Relaxed structures from a DFT study of As on In's site in InN (P63mc)

They can include metastable forms and reference structures, such as a clean host or a free molecule. Learned potentials proposed many of the starting structures, and made any amorphous part.

A periodic cell (36 In and 36 N atoms), relaxed in r2SCAN:
72
Lattice="10.6423 0 0 5.3212 9.2165 0 0 0 11.4437" pbc="T T T"
N 3.545 2.046 2.158
N 7.092 2.046 2.158
N 10.64 2.045 2.158
N 5.318 5.118 2.158
N 8.866 5.118 2.158
N 12.413 5.118 2.158
N 7.092 8.19 2.158
N 10.639 8.19 2.158
N 14.187 8.19 2.158
In 1.771 1.022 2.848
In 5.318 1.022 2.848
In 8.866 1.022 2.848
In 3.544 4.094 2.849
In 7.092 4.094 2.849
In 10.639 4.094 2.849
In 5.318 7.166 2.849
In 8.865 7.166 2.849
In 12.413 7.166 2.849
N 1.777 1.026 5.019
N 5.324 1.026 5.019
N 8.871 1.026 5.019
N 3.55 4.098 5.019
N 7.098 4.098 5.019
N 10.645 4.098 5.019
N 5.324 7.171 5.019
N 8.871 7.171 5.019
N 12.419 7.171 5.019
In 3.55 2.051 5.71
In 7.098 2.051 5.71
In 10.645 2.051 5.71
In 5.324 5.123 5.71
In 8.872 5.123 5.71
In 12.419 5.123 5.71
In 7.098 8.195 5.71
In 10.645 8.195 5.709
In 14.193 8.195 5.71
N 3.545 2.046 7.88
N 7.092 2.046 7.88
N 10.64 2.046 7.88
N 5.318 5.118 7.88
N 8.866 5.118 7.88
N 12.413 5.117 7.88
N 7.092 8.19 7.88
N 10.639 8.19 7.88
N 14.187 8.19 7.88
In 1.771 1.022 8.57
In 5.318 1.022 8.57
In 8.866 1.022 8.57
In 3.544 4.094 8.57
In 7.092 4.094 8.57
In 10.639 4.094 8.57
In 5.318 7.166 8.57
In 8.866 7.166 8.57
In 12.413 7.166 8.57
N 1.777 1.026 10.741
N 5.324 1.026 10.741
N 8.872 1.026 10.741
N 3.55 4.099 10.741
N 7.098 4.099 10.741
N 10.645 4.099 10.741
N 5.324 7.171 10.741
N 8.871 7.171 10.741
N 12.419 7.171 10.741
In 3.55 2.051 11.431
In 7.098 2.051 11.431
In 10.645 2.051 11.431
In 5.324 5.123 11.431
In 8.872 5.123 11.431
In 12.419 5.123 11.431
In 7.098 8.195 11.431
In 10.645 8.195 11.431
In 14.193 8.195 11.431

A periodic cell (1 As, 35 In and 36 N atoms, charge +2), relaxed in r2SCAN:
72
Lattice="10.6423 0 0 5.3212 9.2165 0 0 0 11.4437" pbc="T T T"
In 3.556 2.091 0.002
In 7.104 2.091 0
In 8.845 5.108 0.001
In 12.459 5.106 0.002
In 7.073 8.177 0.001
In 10.654 8.199 0.011
In 14.231 8.175 0
N 10.646 2.05 1.855
N 3.548 2.052 2.15
N 7.099 2.052 2.148
N 8.866 5.117 2.148
N 12.421 5.117 2.148
N 7.092 8.188 2.148
N 14.198 8.19 2.148
N 5.322 5.118 2.164
N 10.644 8.191 2.172
In 1.792 1.012 2.804
In 8.853 1.013 2.805
In 10.642 4.116 2.805
In 5.324 1.023 2.859
In 3.551 4.098 2.871
In 7.092 4.098 2.87
In 5.323 7.162 2.869
In 8.871 7.168 2.861
In 12.418 7.168 2.86
N 1.769 1.033 4.965
N 5.33 1.034 5.029
N 8.891 1.035 4.965
N 3.55 4.096 5.037
N 7.11 4.095 5.036
N 10.65 4.085 4.966
N 5.33 7.178 5.035
N 8.873 7.169 5.031
N 12.431 7.169 5.029
In 3.546 2.044 5.711
In 7.115 2.045 5.712
In 10.652 2.052 5.685
In 5.331 5.124 5.706
In 8.888 5.119 5.711
In 12.414 5.119 5.71
In 7.104 8.208 5.712
In 10.652 8.197 5.707
In 14.199 8.209 5.71
N 10.645 2.044 7.845
N 3.53 2.031 7.905
N 7.117 2.032 7.906
N 5.323 5.115 7.875
N 8.891 5.106 7.905
N 12.397 5.107 7.904
N 7.098 8.211 7.906
N 10.645 8.189 7.879
N 14.192 8.212 7.904
In 1.743 1.04 8.566
In 5.324 1.014 8.561
In 8.904 1.039 8.566
In 3.553 4.095 8.552
In 7.092 4.096 8.553
In 10.645 4.054 8.565
In 5.323 7.157 8.553
In 8.877 7.169 8.559
In 12.413 7.17 8.56
N 5.329 1.031 10.744
N 3.558 4.1 10.722
N 7.102 4.103 10.723
N 5.332 7.166 10.724
N 8.877 7.172 10.745
N 12.428 7.171 10.743
N 1.533 1.173 10.839
N 9.12 1.166 10.837
N 10.652 3.812 10.838
As 10.647 2.052 11.442
In 5.33 5.122 11.439

A periodic cell (1 As, 69 In and 70 N atoms, charge +2), relaxed in r2SCAN:
140
Lattice="10.6423 6.1444 -5.7219 3.5474 12.2887 5.7219 12.4161 -3.0722 5.7219" pbc="T T T"
N 10.645 8.195 -3.874
N 8.885 5.128 -3.574
N 12.413 5.123 -3.576
In 7.098 4.099 -2.881
In 10.647 4.083 -2.862
In 8.86 7.165 -2.915
In 12.429 7.162 -2.92
N 8.891 7.18 -0.758
N 12.397 7.18 -0.763
N 10.644 10.217 -0.762
N 7.101 4.1 -0.714
N 10.652 4.091 -0.7
N 14.209 4.099 -0.701
N 17.801 4.106 -0.701
N 15.962 7.167 -0.715
N 14.195 10.243 -0.708
N 12.415 13.311 -0.713
In 10.638 2.042 -0.007
In 14.186 2.048 -0.01
In 3.526 2.083 -0.01
In 7.071 2.05 -0.028
In 5.333 5.127 -0.022
In 8.878 5.127 -0.028
In 12.425 5.13 -0.028
In 15.989 5.123 -0.018
In 19.539 5.161 -0.002
In 7.104 8.197 -0.029
In 10.645 8.194 0
In 14.183 8.191 -0.03
In 17.726 8.2 -0.019
In 8.881 11.268 -0.028
In 12.412 11.26 -0.029
In 15.972 11.27 -0.017
In 14.191 14.323 -0.018
N 3.538 2.055 2.141
N 7.086 2.05 2.142
N 1.775 5.109 2.142
N 5.322 5.121 2.145
N 8.876 5.124 2.143
N 12.418 5.129 2.142
N 19.524 5.131 2.149
N 7.101 8.197 2.143
N 14.183 8.187 2.14
N 21.284 8.188 2.148
N 8.877 11.264 2.142
N 12.408 11.263 2.141
N 5.328 -1.024 2.16
N 10.657 2.035 2.182
N 14.171 2.034 2.181
N 17.743 2.052 2.151
N 15.966 5.116 2.155
N 10.643 8.193 2.158
N 17.733 8.188 2.151
N 15.962 11.265 2.156
N 19.516 11.262 2.151
N 10.64 14.342 2.155
N 14.184 14.338 2.151
N 17.737 14.344 2.15
In 5.321 1.024 2.841
In 8.857 1.031 2.831
In 12.414 0.985 2.83
In 15.972 1.029 2.829
In 7.099 4.101 2.835
In 10.65 4.099 2.834
In 14.184 4.097 2.834
In 17.739 4.098 2.841
In 5.327 7.171 2.835
In 8.868 7.169 2.849
In 15.955 7.169 2.845
In 23.058 7.184 2.804
In 7.101 10.246 2.833
In 14.183 10.237 2.83
In 17.738 10.239 2.837
In 21.287 10.25 2.85
In 8.867 13.309 2.834
In 12.413 13.307 2.846
In 15.963 13.316 2.838
In 19.505 13.31 2.848
In 17.746 16.383 2.849
In 3.56 4.103 2.854
In 12.417 7.17 2.854
In 19.499 7.181 2.86
In 10.644 10.241 2.854
N 8.869 1.028 5.001
N 15.966 1.024 4.998
N 10.667 4.048 5.011
N 14.164 4.042 5.011
N 7.103 4.096 5.006
N 17.744 4.098 5.007
N 5.326 7.174 5.005
N 8.867 7.166 5.018
N 12.416 7.16 5.028
N 15.955 7.154 5.025
N 19.511 7.178 5.022
N 3.551 10.237 5.001
N 10.637 10.243 5.027
N 14.182 10.235 5.006
N 17.743 10.234 5.012
N 7.066 10.285 5.01
N 21.297 10.255 5.022
N 8.81 13.316 5.011
N 12.401 13.311 5.026
N 15.961 13.32 5.012
N 19.517 13.316 5.029
N 23.099 13.362 5.021
N 10.898 -1.901 5.106
N 13.936 -1.903 5.104
N 12.416 0.731 5.106
As 12.418 -1.022 5.711
In 10.622 2.018 5.717
In 14.21 2.012 5.713
In 8.879 5.109 5.702
In 12.416 5.113 5.714
In 15.953 5.098 5.694
In 7.09 8.207 5.701
In 10.639 8.19 5.715
In 14.187 8.195 5.714
In 17.729 8.191 5.713
In 5.284 11.263 5.715
In 8.862 11.268 5.712
In 12.417 11.261 5.715
In 15.961 11.263 5.66
In 19.509 11.262 5.712
In 23.074 11.286 5.705
In 21.294 14.343 5.706
In 24.881 14.341 5.718
N 15.963 11.265 7.835
N 12.419 5.126 7.883
N 15.96 5.112 7.864
N 10.64 8.191 7.887
N 14.195 8.215 7.905
N 17.732 8.211 7.903
N 12.439 11.258 7.906
N 19.489 11.256 7.902
In 14.189 4.096 8.564
In 12.417 7.176 8.568
In 15.963 7.154 8.552
In 10.65 10.238 8.568
In 14.225 10.26 8.555
In 17.703 10.258 8.551

A periodic cell (70 In and 70 N atoms), relaxed in r2SCAN:
140
Lattice="10.6423 6.1444 -5.7219 3.5474 12.2887 5.7219 12.4161 -3.0722 5.7219" pbc="T T T"
N 8.868 5.12 -3.563
N 12.415 5.12 -3.565
N 10.641 8.192 -3.565
In 7.094 4.096 -2.872
In 10.642 4.097 -2.873
In 8.868 7.168 -2.873
In 12.415 7.168 -2.874
N 1.774 1.024 -0.704
N 7.097 4.097 -0.702
N 10.644 4.097 -0.702
N 14.191 4.097 -0.703
N 17.738 4.096 -0.702
N 8.871 7.169 -0.703
N 12.418 7.169 -0.704
N 15.965 7.168 -0.704
N 10.644 10.241 -0.703
N 14.191 10.241 -0.704
N 12.417 13.313 -0.703
In 3.547 2.048 -0.014
In 7.096 2.049 -0.013
In 10.644 2.049 -0.012
In 14.191 2.049 -0.013
In 5.322 5.121 -0.013
In 8.87 5.122 -0.011
In 12.417 5.122 -0.012
In 15.964 5.121 -0.012
In 19.511 5.12 -0.012
In 7.097 8.194 -0.012
In 10.644 8.193 -0.013
In 14.191 8.193 -0.013
In 17.738 8.192 -0.013
In 8.87 11.266 -0.013
In 12.417 11.265 -0.012
In 15.964 11.265 -0.013
In 14.189 14.338 -0.012
N 5.32 -1.025 2.158
N 3.546 2.048 2.157
N 7.094 2.047 2.158
N 10.642 2.048 2.159
N 14.189 2.048 2.158
N 17.737 2.048 2.159
N 1.772 5.12 2.158
N 5.32 5.12 2.158
N 8.868 5.12 2.159
N 12.415 5.12 2.159
N 15.963 5.12 2.159
N 19.511 5.12 2.159
N 7.094 8.192 2.159
N 10.642 8.192 2.159
N 14.189 8.192 2.158
N 17.737 8.192 2.158
N 21.284 8.192 2.158
N 8.868 11.264 2.158
N 12.416 11.264 2.159
N 15.963 11.264 2.158
N 19.51 11.264 2.159
N 10.642 14.337 2.159
N 14.189 14.337 2.159
N 17.736 14.337 2.158
In 5.32 1.024 2.848
In 8.868 1.023 2.848
In 12.415 1.023 2.848
In 15.962 1.024 2.848
In 3.546 4.096 2.847
In 7.093 4.096 2.848
In 10.641 4.096 2.85
In 14.189 4.097 2.849
In 17.737 4.097 2.849
In 5.319 7.169 2.848
In 8.867 7.168 2.85
In 12.416 7.169 2.849
In 15.963 7.169 2.849
In 19.511 7.168 2.848
In 23.057 7.167 2.848
In 7.094 10.241 2.848
In 10.642 10.24 2.848
In 14.189 10.24 2.849
In 17.736 10.24 2.848
In 21.284 10.24 2.849
In 8.868 13.312 2.848
In 12.416 13.312 2.849
In 15.963 13.313 2.849
In 19.51 13.313 2.849
In 17.736 16.385 2.848
N 10.643 -2.049 5.019
N 8.869 1.023 5.019
N 12.417 1.023 5.019
N 15.964 1.024 5.019
N 7.095 4.096 5.019
N 10.643 4.095 5.02
N 14.191 4.097 5.019
N 17.739 4.097 5.02
N 5.321 7.169 5.018
N 8.869 7.168 5.02
N 12.417 7.168 5.02
N 15.966 7.169 5.019
N 19.513 7.169 5.019
N 3.547 10.241 5.018
N 7.095 10.24 5.019
N 10.644 10.24 5.019
N 14.192 10.241 5.019
N 17.739 10.241 5.019
N 21.287 10.241 5.019
N 8.869 13.312 5.019
N 12.418 13.313 5.02
N 15.966 13.313 5.019
N 19.513 13.313 5.019
N 23.059 13.313 5.02
In 12.416 -1.024 5.708
In 10.642 2.047 5.709
In 14.189 2.049 5.709
In 8.868 5.12 5.71
In 12.416 5.121 5.71
In 15.964 5.121 5.709
In 7.094 8.193 5.709
In 10.643 8.192 5.71
In 14.191 8.193 5.709
In 17.739 8.194 5.709
In 5.321 11.265 5.708
In 8.869 11.264 5.709
In 12.418 11.265 5.709
In 15.965 11.266 5.709
In 19.513 11.266 5.709
In 23.059 11.265 5.71
In 21.286 14.338 5.71
In 24.832 14.337 5.71
N 12.415 5.12 7.881
N 15.961 5.12 7.88
N 10.641 8.192 7.881
N 14.188 8.192 7.88
N 17.736 8.192 7.88
N 12.415 11.263 7.88
N 15.962 11.264 7.88
N 19.51 11.264 7.88
In 14.188 4.096 8.571
In 12.415 7.168 8.572
In 15.962 7.169 8.57
In 10.641 10.24 8.571
In 14.189 10.24 8.57
In 17.736 10.24 8.569

A periodic cell (36 In and 36 N atoms), relaxed in HSE06:
72
Lattice="10.6423 0 0 5.3212 9.2165 0 0 0 11.4437" pbc="T T T"
N 3.545 2.046 2.158
N 7.092 2.046 2.158
N 10.64 2.045 2.158
N 5.318 5.118 2.158
N 8.866 5.118 2.158
N 12.413 5.118 2.158
N 7.092 8.19 2.158
N 10.639 8.19 2.158
N 14.187 8.19 2.158
In 1.771 1.022 2.848
In 5.318 1.022 2.848
In 8.866 1.022 2.848
In 3.544 4.094 2.849
In 7.092 4.094 2.849
In 10.639 4.094 2.849
In 5.318 7.166 2.849
In 8.865 7.166 2.849
In 12.413 7.166 2.849
N 1.777 1.026 5.019
N 5.324 1.026 5.019
N 8.871 1.026 5.019
N 3.55 4.098 5.019
N 7.098 4.098 5.019
N 10.645 4.098 5.019
N 5.324 7.171 5.019
N 8.871 7.171 5.019
N 12.419 7.171 5.019
In 3.55 2.051 5.71
In 7.098 2.051 5.71
In 10.645 2.051 5.71
In 5.324 5.123 5.71
In 8.872 5.123 5.71
In 12.419 5.123 5.71
In 7.098 8.195 5.71
In 10.645 8.195 5.709
In 14.193 8.195 5.71
N 3.545 2.046 7.88
N 7.092 2.046 7.88
N 10.64 2.046 7.88
N 5.318 5.118 7.88
N 8.866 5.118 7.88
N 12.413 5.117 7.88
N 7.092 8.19 7.88
N 10.639 8.19 7.88
N 14.187 8.19 7.88
In 1.771 1.022 8.57
In 5.318 1.022 8.57
In 8.866 1.022 8.57
In 3.544 4.094 8.57
In 7.092 4.094 8.57
In 10.639 4.094 8.57
In 5.318 7.166 8.57
In 8.866 7.166 8.57
In 12.413 7.166 8.57
N 1.777 1.026 10.741
N 5.324 1.026 10.741
N 8.872 1.026 10.741
N 3.55 4.099 10.741
N 7.098 4.099 10.741
N 10.645 4.099 10.741
N 5.324 7.171 10.741
N 8.871 7.171 10.741
N 12.419 7.171 10.741
In 3.55 2.051 11.431
In 7.098 2.051 11.431
In 10.645 2.051 11.431
In 5.324 5.123 11.431
In 8.872 5.123 11.431
In 12.419 5.123 11.431
In 7.098 8.195 11.431
In 10.645 8.195 11.431
In 14.193 8.195 11.431

A periodic cell (1 As, 35 In and 36 N atoms, charge +2), relaxed in HSE06:
72
Lattice="10.6423 0 0 5.3212 9.2165 0 0 0 11.4437" pbc="T T T"
In 3.556 2.091 0.002
In 7.104 2.091 0
In 8.845 5.108 0.001
In 12.459 5.106 0.002
In 7.073 8.177 0.001
In 10.654 8.199 0.011
In 14.231 8.175 0
N 10.646 2.05 1.855
N 3.548 2.052 2.15
N 7.099 2.052 2.148
N 8.866 5.117 2.148
N 12.421 5.117 2.148
N 7.092 8.188 2.148
N 14.198 8.19 2.148
N 5.322 5.118 2.164
N 10.644 8.191 2.172
In 1.792 1.012 2.804
In 8.853 1.013 2.805
In 10.642 4.116 2.805
In 5.324 1.023 2.859
In 3.551 4.098 2.871
In 7.092 4.098 2.87
In 5.323 7.162 2.869
In 8.871 7.168 2.861
In 12.418 7.168 2.86
N 1.769 1.033 4.965
N 5.33 1.034 5.029
N 8.891 1.035 4.965
N 3.55 4.096 5.037
N 7.11 4.095 5.036
N 10.65 4.085 4.966
N 5.33 7.178 5.035
N 8.873 7.169 5.031
N 12.431 7.169 5.029
In 3.546 2.044 5.711
In 7.115 2.045 5.712
In 10.652 2.052 5.685
In 5.331 5.124 5.706
In 8.888 5.119 5.711
In 12.414 5.119 5.71
In 7.104 8.208 5.712
In 10.652 8.197 5.707
In 14.199 8.209 5.71
N 10.645 2.044 7.845
N 3.53 2.031 7.905
N 7.117 2.032 7.906
N 5.323 5.115 7.875
N 8.891 5.106 7.905
N 12.397 5.107 7.904
N 7.098 8.211 7.906
N 10.645 8.189 7.879
N 14.192 8.212 7.904
In 1.743 1.04 8.566
In 5.324 1.014 8.561
In 8.904 1.039 8.566
In 3.553 4.095 8.552
In 7.092 4.096 8.553
In 10.645 4.054 8.565
In 5.323 7.157 8.553
In 8.877 7.169 8.559
In 12.413 7.17 8.56
N 5.329 1.031 10.744
N 3.558 4.1 10.722
N 7.102 4.103 10.723
N 5.332 7.166 10.724
N 8.877 7.172 10.745
N 12.428 7.171 10.743
N 1.533 1.173 10.839
N 9.12 1.166 10.837
N 10.652 3.812 10.838
As 10.647 2.052 11.442
In 5.33 5.122 11.439

A periodic cell (1 As, 35 In and 36 N atoms, charge +1, net moment 1 μB), relaxed in HSE06:
72
Lattice="10.6423 0 0 5.3212 9.2165 0 0 0 11.4437" pbc="T T T"
In 3.557 2.094 0.001
In 8.847 5.112 0
In 12.458 5.111 0.002
In 7.075 8.182 0
In 10.654 8.202 0.008
N 10.65 2.053 1.85
N 3.554 2.057 2.148
N 7.104 2.058 2.147
N 8.871 5.121 2.146
N 12.427 5.121 2.149
N 7.098 8.193 2.147
N 14.202 8.195 2.146
N 5.327 5.124 2.164
N 10.649 8.198 2.17
In 1.798 1.016 2.8
In 8.855 1.016 2.803
In 10.648 4.122 2.8
In 5.328 1.028 2.858
In 3.557 4.101 2.869
In 7.097 4.102 2.868
In 5.327 7.167 2.867
In 8.876 7.172 2.858
In 12.421 7.173 2.858
N 1.773 1.037 4.962
N 5.332 1.038 5.026
N 8.891 1.038 4.964
N 3.553 4.101 5.035
N 7.111 4.102 5.034
N 10.652 4.09 4.962
N 5.333 7.181 5.032
N 8.875 7.174 5.027
N 12.433 7.173 5.026
In 3.55 2.05 5.709
In 7.116 2.051 5.709
In 10.654 2.056 5.677
In 5.333 5.128 5.707
In 8.89 5.124 5.709
In 12.418 5.123 5.708
In 7.106 8.211 5.709
In 10.655 8.201 5.705
In 14.203 8.21 5.708
N 10.649 2.054 7.839
N 3.535 2.04 7.902
N 7.121 2.041 7.902
N 5.328 5.125 7.876
N 8.895 5.115 7.903
N 12.403 5.115 7.902
N 7.102 8.219 7.902
N 10.649 8.198 7.876
N 14.197 8.22 7.901
In 1.746 1.048 8.561
In 5.327 1.021 8.562
In 8.907 1.047 8.562
In 3.557 4.103 8.553
In 7.097 4.103 8.553
In 10.649 4.063 8.561
In 5.327 7.168 8.554
In 8.882 7.178 8.559
In 12.416 7.178 8.56
N 5.329 1.036 10.744
N 3.558 4.106 10.725
N 7.103 4.107 10.724
N 5.332 7.173 10.726
N 8.875 7.176 10.743
N 12.429 7.174 10.743
N 1.534 1.178 10.833
N 9.124 1.174 10.834
N 10.653 3.814 10.834
In 7.107 2.092 11.443
As 10.652 2.056 11.438
In 5.332 5.128 11.439
In 14.231 8.184 11.442

A periodic cell (36 In and 36 N atoms), relaxed in DD-RSH-CAM:
72
Lattice="10.6423 0 0 5.3212 9.2165 0 0 0 11.4437" pbc="T T T"
N 3.545 2.046 2.158
N 7.092 2.046 2.158
N 10.64 2.045 2.158
N 5.318 5.118 2.158
N 8.866 5.118 2.158
N 12.413 5.118 2.158
N 7.092 8.19 2.158
N 10.639 8.19 2.158
N 14.187 8.19 2.158
In 1.771 1.022 2.848
In 5.318 1.022 2.848
In 8.866 1.022 2.848
In 3.544 4.094 2.849
In 7.092 4.094 2.849
In 10.639 4.094 2.849
In 5.318 7.166 2.849
In 8.865 7.166 2.849
In 12.413 7.166 2.849
N 1.777 1.026 5.019
N 5.324 1.026 5.019
N 8.871 1.026 5.019
N 3.55 4.098 5.019
N 7.098 4.098 5.019
N 10.645 4.098 5.019
N 5.324 7.171 5.019
N 8.871 7.171 5.019
N 12.419 7.171 5.019
In 3.55 2.051 5.71
In 7.098 2.051 5.71
In 10.645 2.051 5.71
In 5.324 5.123 5.71
In 8.872 5.123 5.71
In 12.419 5.123 5.71
In 7.098 8.195 5.71
In 10.645 8.195 5.709
In 14.193 8.195 5.71
N 3.545 2.046 7.88
N 7.092 2.046 7.88
N 10.64 2.046 7.88
N 5.318 5.118 7.88
N 8.866 5.118 7.88
N 12.413 5.117 7.88
N 7.092 8.19 7.88
N 10.639 8.19 7.88
N 14.187 8.19 7.88
In 1.771 1.022 8.57
In 5.318 1.022 8.57
In 8.866 1.022 8.57
In 3.544 4.094 8.57
In 7.092 4.094 8.57
In 10.639 4.094 8.57
In 5.318 7.166 8.57
In 8.866 7.166 8.57
In 12.413 7.166 8.57
N 1.777 1.026 10.741
N 5.324 1.026 10.741
N 8.872 1.026 10.741
N 3.55 4.099 10.741
N 7.098 4.099 10.741
N 10.645 4.099 10.741
N 5.324 7.171 10.741
N 8.871 7.171 10.741
N 12.419 7.171 10.741
In 3.55 2.051 11.431
In 7.098 2.051 11.431
In 10.645 2.051 11.431
In 5.324 5.123 11.431
In 8.872 5.123 11.431
In 12.419 5.123 11.431
In 7.098 8.195 11.431
In 10.645 8.195 11.431
In 14.193 8.195 11.431

A periodic cell (1 As, 35 In and 36 N atoms, charge +2), relaxed in DD-RSH-CAM:
72
Lattice="10.6423 0 0 5.3212 9.2165 0 0 0 11.4437" pbc="T T T"
In 3.55 2.091 0.005
In 7.109 2.091 0.005
In 8.848 5.103 0.003
In 12.455 5.1 0.005
In 7.069 8.181 0.001
In 10.653 8.198 0.01
In 14.235 8.181 0.004
N 10.646 2.049 1.848
N 8.863 5.118 2.149
N 7.093 8.185 2.147
N 3.552 2.052 2.15
N 7.096 2.052 2.151
N 5.322 5.117 2.162
N 12.424 5.117 2.151
N 10.645 8.191 2.171
N 14.197 8.186 2.15
In 1.795 1.01 2.793
In 8.851 1.011 2.798
In 10.643 4.117 2.795
In 5.323 1.021 2.863
In 3.554 4.097 2.872
In 7.091 4.098 2.872
In 5.324 7.16 2.87
In 8.873 7.169 2.862
In 12.416 7.168 2.863
N 1.77 1.033 4.957
N 5.33 1.033 5.032
N 8.888 1.033 4.96
N 3.55 4.096 5.037
N 7.109 4.097 5.037
N 10.65 4.087 4.958
N 5.33 7.177 5.035
N 8.874 7.169 5.031
N 12.43 7.169 5.033
In 3.545 2.045 5.709
In 7.113 2.047 5.711
In 10.651 2.052 5.67
In 5.329 5.123 5.709
In 8.886 5.119 5.71
In 12.414 5.118 5.71
In 7.103 8.207 5.707
In 10.651 8.197 5.712
In 14.2 8.206 5.71
N 10.645 2.045 7.832
N 3.529 2.031 7.905
N 7.118 2.032 7.908
N 5.323 5.117 7.879
N 8.892 5.107 7.905
N 12.396 5.107 7.906
N 7.099 8.213 7.903
N 10.645 8.19 7.885
N 14.191 8.213 7.906
In 1.739 1.042 8.56
In 5.323 1.016 8.566
In 8.909 1.042 8.563
In 3.551 4.094 8.553
In 7.095 4.096 8.555
In 10.644 4.05 8.561
In 5.324 7.163 8.554
In 8.876 7.17 8.562
In 12.413 7.17 8.565
N 3.557 4.101 10.725
N 7.102 4.103 10.727
N 5.332 7.167 10.727
N 8.873 7.17 10.749
N 5.33 1.035 10.751
N 1.529 1.175 10.835
N 9.128 1.172 10.838
N 10.651 3.803 10.837
N 12.432 7.169 10.751
As 10.65 2.05 11.441
In 5.329 5.123 11.437

A periodic cell (1 As, 35 In and 36 N atoms, charge +1, net moment 1 μB), relaxed in DD-RSH-CAM:
72
Lattice="10.6423 0 0 5.3212 9.2165 0 0 0 11.4437" pbc="T T T"
In 3.556 2.095 0.002
In 7.109 2.094 -0.001
In 8.847 5.11 0
In 12.459 5.109 0.002
In 7.073 8.183 0
In 10.654 8.202 0.009
N 10.65 2.053 1.846
N 3.554 2.057 2.149
N 7.104 2.058 2.147
N 8.87 5.121 2.146
N 12.427 5.121 2.149
N 7.098 8.193 2.147
N 14.202 8.194 2.146
N 5.327 5.123 2.164
N 10.649 8.197 2.171
In 1.798 1.016 2.798
In 8.855 1.016 2.8
In 10.647 4.121 2.798
In 5.328 1.028 2.857
In 3.557 4.101 2.869
In 7.097 4.102 2.868
In 5.327 7.167 2.866
In 8.876 7.172 2.858
In 12.422 7.173 2.857
N 1.773 1.037 4.961
N 5.332 1.038 5.027
N 8.891 1.038 4.963
N 3.553 4.101 5.035
N 7.112 4.102 5.035
N 10.652 4.09 4.961
N 5.333 7.181 5.032
N 8.876 7.174 5.027
N 12.433 7.173 5.027
In 3.549 2.05 5.708
In 7.116 2.051 5.708
In 10.655 2.056 5.676
In 5.333 5.129 5.706
In 8.89 5.124 5.709
In 12.418 5.124 5.708
In 7.106 8.211 5.708
In 10.655 8.201 5.705
In 14.203 8.211 5.708
N 10.649 2.053 7.837
N 3.534 2.04 7.903
N 7.121 2.04 7.903
N 5.328 5.125 7.876
N 8.895 5.115 7.904
N 12.402 5.115 7.902
N 7.102 8.219 7.903
N 10.649 8.198 7.877
N 14.196 8.22 7.902
In 1.745 1.048 8.561
In 5.327 1.021 8.562
In 8.909 1.048 8.563
In 3.557 4.103 8.553
In 7.097 4.102 8.553
In 10.649 4.061 8.562
In 5.327 7.168 8.554
In 8.882 7.178 8.56
In 12.416 7.177 8.561
N 5.33 1.037 10.745
N 3.558 4.106 10.724
N 7.103 4.107 10.724
N 5.332 7.173 10.726
N 8.875 7.176 10.744
N 12.429 7.174 10.744
N 1.531 1.181 10.835
N 9.128 1.176 10.836
N 10.654 3.81 10.835
As 10.652 2.056 11.438
In 5.332 5.128 11.439
In 14.233 8.185 11.442
